Relaxed structures: MgCdHgZnTe4

One point defect at a time was put into MgCdHgZnTe4: Zn-on-Mg antisite; Cd-on-Mg antisite; Cd vacancy. The perfect cell has 32 atoms. Its lattice was held, and the atoms relaxed.

A neutral Zn-on-Mg antisite in MgCdHgZnTe4 (I-4), 32-atom cell, relaxed in LDA (VASP):
{"group": "I-4", "cell": {"a": 8.919, "c": 25.29}, "sites": [["Cd", "4e", 0, 0, 0.2525], ["Cd", "4f", 0, 0.5, 0.5], ["Hg", "8g", 0.2467, 0.752, 0.124], ["Mg", "2b", 0, 0, 0.5], ["Mg", "2c", 0, 0.5, 0.25], ["Mg", "2d", 0, 0.5, 0.75], ["Te", "8g", 0.0123, 0.2389, 0.0609], ["Te", "8g", 0.0126, 0.7506, 0.8138], ["Te", "8g", 0.013, 0.2487, 0.5646], ["Te", "8g", 0.014, 0.7454, 0.3164], ["Zn", "2a", 0, 0, 0], ["Zn", "8g", 0.246, 0.7535, 0.8763]]}

A neutral Cd-on-Mg antisite in MgCdHgZnTe4 (I-4), 32-atom cell, relaxed in LDA (VASP):
{"group": "I-4", "cell": {"a": 8.919, "c": 25.29}, "sites": [["Cd", "2a", 0, 0, 0], ["Cd", "4e", 0, 0, 0.2498], ["Cd", "4f", 0, 0.5, 0.5003], ["Hg", "8g", 0.2492, 0.2496, 0.3748], ["Mg", "2b", 0, 0, 0.5], ["Mg", "2c", 0, 0.5, 0.25], ["Mg", "2d", 0, 0.5, 0.75], ["Te", "8g", 0.0126, 0.2502, 0.0649], ["Te", "8g", 0.0126, 0.7482, 0.8145], ["Te", "8g", 0.0131, 0.2483, 0.5645], ["Te", "8g", 0.014, 0.7487, 0.3143], ["Zn", "8g", 0.2493, 0.7497, 0.875]]}

A neutral Cd vacancy in MgCdHgZnTe4 (I-4), 32-atom cell, relaxed in LDA (VASP):
{"group": "I-4", "cell": {"a": 8.919, "c": 25.29}, "sites": [["Cd", "2b", 0, 0, 0.5], ["Cd", "2c", 0, 0.5, 0.25], ["Cd", "2d", 0, 0.5, 0.75], ["Hg", "8g", 0.2354, 0.2493, 0.1206], ["Mg", "4e", 0, 0, 0.252], ["Mg", "4f", 0, 0.5, 0.0033], ["Te", "8g", 0.0118, 0.7465, 0.5645], ["Te", "8g", 0.0118, 0.2474, 0.8149], ["Te", "8g", 0.0127, 0.2521, 0.3171], ["Te", "8g", 0.0146, 0.7762, 0.0566], ["Zn", "8g", 0.2399, 0.7528, 0.1218]]}
